Relaxed structures: Ga4AlBN6

Hydrostatic pressure was applied to Ga4AlBN6. The atoms and the lattice relaxed at each pressure.

Ga4AlBN6 (R3), relaxed in HSE06 (our DFT code):
{"group": "R3", "cell": {"a": 5.313, "c": 14.925}, "sites": [["Al", "3a", 0, 0, 0.8283], ["B", "3a", 0, 0, 0.1666], ["Ga", "3a", 0, 0, 0.5039], ["Ga", "9b", 0.0021, 0.6558, 0.6661], ["N", "3a", 0, 0, 0.2775], ["N", "3a", 0, 0, 0.6326], ["N", "3a", 0, 0, 0.951], ["N", "9b", 0.0418, 0.6674, 0.7973]]}

Ga4AlBN6 (R3), relaxed in AM05 (VASP):
{"group": "R3", "cell": {"a": 5.31, "c": 14.933}, "sites": [["Al", "3a", 0, 0, 0.1722], ["B", "3a", 0, 0, 0.8335], ["Ga", "3a", 0, 0, 0.4959], ["Ga", "9b", 0.0134, 0.6783, 0.6671], ["N", "3a", 0, 0, 0.0489], ["N", "3a", 0, 0, 0.367], ["N", "3a", 0, 0, 0.7229], ["N", "9b", 0.0422, 0.667, 0.536]]}

Ga4AlBN6 (R3), relaxed in r2SCAN+D4 (our DFT code):
{"group": "R3", "cell": {"a": 5.299, "c": 14.915}, "sites": [["Al", "3a", 0, 0, 0.1716], ["B", "3a", 0, 0, 0.8335], ["Ga", "3a", 0, 0, 0.4962], ["Ga", "9b", 0.0128, 0.6776, 0.6671], ["N", "3a", 0, 0, 0.0489], ["N", "3a", 0, 0, 0.3676], ["N", "3a", 0, 0, 0.7225], ["N", "9b", 0.0011, 0.7079, 0.8695]]}

Ga4AlBN6 (R3), relaxed in mBEEF (VASP):
{"group": "R3", "cell": {"a": 5.307, "c": 14.927}, "sites": [["Al", "3a", 0, 0, 0.8292], ["B", "3a", 0, 0, 0.1665], ["Ga", "3a", 0, 0, 0.5031], ["Ga", "9b", 0.0018, 0.6572, 0.666], ["N", "3a", 0, 0, 0.2779], ["N", "3a", 0, 0, 0.6316], ["N", "3a", 0, 0, 0.9517], ["N", "9b", 0.0416, 0.6691, 0.7973]]}

Ga4AlBN6 (R3), relaxed in LDA (CP2K):
{"group": "R3", "cell": {"a": 5.282, "c": 14.893}, "sites": [["Al", "3a", 0, 0, 0.1716], ["B", "3a", 0, 0, 0.8335], ["Ga", "3a", 0, 0, 0.4961], ["Ga", "9b", 0.0132, 0.6783, 0.6669], ["N", "3a", 0, 0, 0.0493], ["N", "3a", 0, 0, 0.3676], ["N", "3a", 0, 0, 0.7232], ["N", "9b", 0.0016, 0.7093, 0.8693]]}

Ga4AlBN6 (R3), at 2 GPa, relaxed in HSE06 (our DFT code):
{"group": "R3", "cell": {"a": 5.297, "c": 14.879}, "sites": [["Al", "3a", 0, 0, 0.828], ["B", "3a", 0, 0, 0.1667], ["Ga", "3a", 0, 0, 0.504], ["Ga", "9b", 0.002, 0.6555, 0.6661], ["N", "3a", 0, 0, 0.2774], ["N", "3a", 0, 0, 0.6328], ["N", "3a", 0, 0, 0.9509], ["N", "9b", 0.0417, 0.6672, 0.7973]]}

Ga4AlBN6 (R3), at 2 GPa, relaxed in PBEsol (our DFT code):
{"group": "R3", "cell": {"a": 5.297, "c": 14.901}, "sites": [["Al", "3a", 0, 0, 0.1725], ["B", "3a", 0, 0, 0.8335], ["Ga", "3a", 0, 0, 0.4958], ["Ga", "9b", 0.0137, 0.6788, 0.667], ["N", "3a", 0, 0, 0.0493], ["N", "3a", 0, 0, 0.3669], ["N", "3a", 0, 0, 0.7232], ["N", "9b", 0.0425, 0.6669, 0.536]]}

Ga4AlBN6 (R3), at 2 GPa, relaxed in r2SCAN (our DFT code):
{"group": "R3", "cell": {"a": 5.298, "c": 14.915}, "sites": [["Al", "3a", 0, 0, 0.8284], ["B", "3a", 0, 0, 0.1665], ["Ga", "3a", 0, 0, 0.5038], ["Ga", "9b", 0.0018, 0.6556, 0.6662], ["N", "3a", 0, 0, 0.2774], ["N", "3a", 0, 0, 0.6324], ["N", "3a", 0, 0, 0.951], ["N", "9b", 0.0414, 0.6678, 0.7972]]}

Ga4AlBN6 (R3), at 2 GPa, relaxed in r2SCAN+D4 (our DFT code):
{"group": "R3", "cell": {"a": 5.283, "c": 14.869}, "sites": [["Al", "3a", 0, 0, 0.8282], ["B", "3a", 0, 0, 0.1666], ["Ga", "3a", 0, 0, 0.5039], ["Ga", "9b", 0.0018, 0.6554, 0.6663], ["N", "3a", 0, 0, 0.2774], ["N", "3a", 0, 0, 0.6325], ["N", "3a", 0, 0, 0.9509], ["N", "9b", 0.0411, 0.6676, 0.7972]]}

Ga4AlBN6 (R3), at 4 GPa, relaxed in HSE06 (our DFT code):
{"group": "R3", "cell": {"a": 5.282, "c": 14.835}, "sites": [["Al", "3a", 0, 0, 0.1722], ["B", "3a", 0, 0, 0.8333], ["Ga", "3a", 0, 0, 0.496], ["Ga", "9b", 0.0134, 0.6781, 0.6672], ["N", "3a", 0, 0, 0.0493], ["N", "3a", 0, 0, 0.367], ["N", "3a", 0, 0, 0.7227], ["N", "9b", 0.0003, 0.7083, 0.8693]]}

Ga4AlBN6 (R3), at 4 GPa, relaxed in PBEsol (our DFT code):
{"group": "R3", "cell": {"a": 5.282, "c": 14.854}, "sites": [["Al", "3a", 0, 0, 0.8273], ["B", "3a", 0, 0, 0.1666], ["Ga", "3a", 0, 0, 0.5043], ["Ga", "9b", 0.0014, 0.6542, 0.6664], ["N", "3a", 0, 0, 0.2768], ["N", "3a", 0, 0, 0.6333], ["N", "3a", 0, 0, 0.9505], ["N", "9b", 0.0005, 0.7093, 0.1307]]}

Ga4AlBN6 (R3), at 4 GPa, relaxed in r2SCAN (our DFT code):
{"group": "R3", "cell": {"a": 5.283, "c": 14.87}, "sites": [["Al", "3a", 0, 0, 0.8282], ["B", "3a", 0, 0, 0.1666], ["Ga", "3a", 0, 0, 0.5039], ["Ga", "9b", 0.0017, 0.6553, 0.6663], ["N", "3a", 0, 0, 0.2773], ["N", "3a", 0, 0, 0.6326], ["N", "3a", 0, 0, 0.9509], ["N", "9b", 0.0413, 0.6676, 0.7972]]}

Ga4AlBN6 (R3), at 4 GPa, relaxed in r2SCAN+D4 (our DFT code):
{"group": "R3", "cell": {"a": 5.269, "c": 14.826}, "sites": [["Al", "3a", 0, 0, 0.828], ["B", "3a", 0, 0, 0.1666], ["Ga", "3a", 0, 0, 0.504], ["Ga", "9b", 0.0017, 0.6552, 0.6663], ["N", "3a", 0, 0, 0.2774], ["N", "3a", 0, 0, 0.6327], ["N", "3a", 0, 0, 0.9508], ["N", "9b", 0.0411, 0.6674, 0.7972]]}

Ga4AlBN6 (R3), at 4 GPa, relaxed in mBEEF (VASP) (doubtful: the pseudopotential, basis or grid may have caused an error):
{"group": "R3", "cell": {"a": 5.264, "c": 14.885}, "sites": [["Al", "3a", 0, 0, 0.172], ["B", "3a", 0, 0, 0.8342], ["Ga", "3a", 0, 0, 0.4951], ["Ga", "9b", 0.0137, 0.6788, 0.6662], ["N", "3a", 0, 0, 0.0496], ["N", "3a", 0, 0, 0.3676], ["N", "3a", 0, 0, 0.7231], ["N", "9b", 0.0011, 0.7077, 0.8699]]}

Ga4AlBN6 (R3), at 6 GPa, relaxed in HSE06 (our DFT code):
{"group": "R3", "cell": {"a": 5.268, "c": 14.792}, "sites": [["Al", "3a", 0, 0, 0.1725], ["B", "3a", 0, 0, 0.8333], ["Ga", "3a", 0, 0, 0.4959], ["Ga", "9b", 0.0136, 0.6784, 0.6672], ["N", "3a", 0, 0, 0.0494], ["N", "3a", 0, 0, 0.3668], ["N", "3a", 0, 0, 0.7227], ["N", "9b", 0.0001, 0.7083, 0.8693]]}

Ga4AlBN6 (R3), at 6 GPa, relaxed in PBEsol (our DFT code):
{"group": "R3", "cell": {"a": 5.267, "c": 14.809}, "sites": [["Al", "3a", 0, 0, 0.827], ["B", "3a", 0, 0, 0.1666], ["Ga", "3a", 0, 0, 0.5044], ["Ga", "9b", 0.0013, 0.6539, 0.6664], ["N", "3a", 0, 0, 0.2767], ["N", "3a", 0, 0, 0.6335], ["N", "3a", 0, 0, 0.9503], ["N", "9b", 0.0007, 0.7094, 0.1307]]}

Ga4AlBN6 (R3), at 6 GPa, relaxed in r2SCAN (our DFT code):
{"group": "R3", "cell": {"a": 5.269, "c": 14.827}, "sites": [["Al", "3a", 0, 0, 0.1721], ["B", "3a", 0, 0, 0.8334], ["Ga", "3a", 0, 0, 0.496], ["Ga", "9b", 0.0133, 0.6783, 0.667], ["N", "3a", 0, 0, 0.0492], ["N", "3a", 0, 0, 0.3673], ["N", "3a", 0, 0, 0.7227], ["N", "9b", 0.0008, 0.7079, 0.8694]]}

Ga4AlBN6 (R3), at 6 GPa, relaxed in r2SCAN+D4 (our DFT code):
{"group": "R3", "cell": {"a": 5.254, "c": 14.783}, "sites": [["Al", "3a", 0, 0, 0.1723], ["B", "3a", 0, 0, 0.8333], ["Ga", "3a", 0, 0, 0.496], ["Ga", "9b", 0.0134, 0.6784, 0.667], ["N", "3a", 0, 0, 0.0493], ["N", "3a", 0, 0, 0.3671], ["N", "3a", 0, 0, 0.7227], ["N", "9b", 0.0006, 0.7077, 0.8694]]}

Ga4AlBN6 (R3), at 6 GPa, relaxed in mBEEF (VASP) (doubtful: the pseudopotential, basis or grid may have caused an error):
{"group": "R3", "cell": {"a": 5.248, "c": 14.844}, "sites": [["Al", "3a", 0, 0, 0.8276], ["B", "3a", 0, 0, 0.1659], ["Ga", "3a", 0, 0, 0.5052], ["Ga", "9b", 0.0012, 0.6536, 0.6671], ["N", "3a", 0, 0, 0.2768], ["N", "3a", 0, 0, 0.6329], ["N", "3a", 0, 0, 0.9501], ["N", "9b", 0.0408, 0.6672, 0.7968]]}

Ga4AlBN6 (R3), at 8 GPa, relaxed in HSE06 (our DFT code):
{"group": "R3", "cell": {"a": 5.254, "c": 14.75}, "sites": [["Al", "3a", 0, 0, 0.8273], ["B", "3a", 0, 0, 0.1668], ["Ga", "3a", 0, 0, 0.5042], ["Ga", "9b", 0.0018, 0.6546, 0.6662], ["N", "3a", 0, 0, 0.2772], ["N", "3a", 0, 0, 0.6333], ["N", "3a", 0, 0, 0.9504], ["N", "9b", 0.0001, 0.7083, 0.1307]]}

Ga4AlBN6 (R3), at 8 GPa, relaxed in PBEsol (our DFT code):
{"group": "R3", "cell": {"a": 5.252, "c": 14.766}, "sites": [["Al", "3a", 0, 0, 0.8267], ["B", "3a", 0, 0, 0.1666], ["Ga", "3a", 0, 0, 0.5045], ["Ga", "9b", 0.0013, 0.6535, 0.6665], ["N", "3a", 0, 0, 0.2766], ["N", "3a", 0, 0, 0.6337], ["N", "3a", 0, 0, 0.9502], ["N", "9b", 0.0009, 0.7096, 0.1308]]}

Ga4AlBN6 (R3), at 8 GPa, relaxed in r2SCAN (our DFT code):
{"group": "R3", "cell": {"a": 5.255, "c": 14.785}, "sites": [["Al", "3a", 0, 0, 0.1723], ["B", "3a", 0, 0, 0.8333], ["Ga", "3a", 0, 0, 0.496], ["Ga", "9b", 0.0135, 0.6786, 0.667], ["N", "3a", 0, 0, 0.0494], ["N", "3a", 0, 0, 0.3671], ["N", "3a", 0, 0, 0.7228], ["N", "9b", 0.0006, 0.7079, 0.8694]]}

Ga4AlBN6 (R3), at 8 GPa, relaxed in AM05 (VASP):
{"group": "R3", "cell": {"a": 5.249, "c": 14.749}, "sites": [["Al", "3a", 0, 0, 0.1733], ["B", "3a", 0, 0, 0.8333], ["Ga", "3a", 0, 0, 0.4955], ["Ga", "9b", 0.0143, 0.6795, 0.667], ["N", "3a", 0, 0, 0.0496], ["N", "3a", 0, 0, 0.3663], ["N", "3a", 0, 0, 0.7232], ["N", "9b", 0.0428, 0.6679, 0.536]]}

Ga4AlBN6 (R3), at 8 GPa, relaxed in r2SCAN+D4 (our DFT code):
{"group": "R3", "cell": {"a": 5.241, "c": 14.743}, "sites": [["Al", "3a", 0, 0, 0.8275], ["B", "3a", 0, 0, 0.1667], ["Ga", "3a", 0, 0, 0.5041], ["Ga", "9b", 0.0015, 0.6546, 0.6664], ["N", "3a", 0, 0, 0.2772], ["N", "3a", 0, 0, 0.633], ["N", "3a", 0, 0, 0.9505], ["N", "9b", 0.041, 0.667, 0.7973]]}

Ga4AlBN6 (R3), at 8 GPa, relaxed in mBEEF (VASP) (doubtful: the pseudopotential, basis or grid may have caused an error):
{"group": "R3", "cell": {"a": 5.234, "c": 14.798}, "sites": [["Al", "3a", 0, 0, 0.8271], ["B", "3a", 0, 0, 0.1659], ["Ga", "3a", 0, 0, 0.5054], ["Ga", "9b", 0.0008, 0.6521, 0.6671], ["N", "3a", 0, 0, 0.2765], ["N", "3a", 0, 0, 0.6334], ["N", "3a", 0, 0, 0.9498], ["N", "9b", 0.0001, 0.7074, 0.1302]]}

Ga4AlBN6 (R3), at 8 GPa, relaxed in LDA (CP2K):
{"group": "R3", "cell": {"a": 5.223, "c": 14.722}, "sites": [["Al", "3a", 0, 0, 0.1726], ["B", "3a", 0, 0, 0.8333], ["Ga", "3a", 0, 0, 0.4958], ["Ga", "9b", 0.0139, 0.6794, 0.6667], ["N", "3a", 0, 0, 0.0499], ["N", "3a", 0, 0, 0.3669], ["N", "3a", 0, 0, 0.7235], ["N", "9b", 0.001, 0.7091, 0.8693]]}
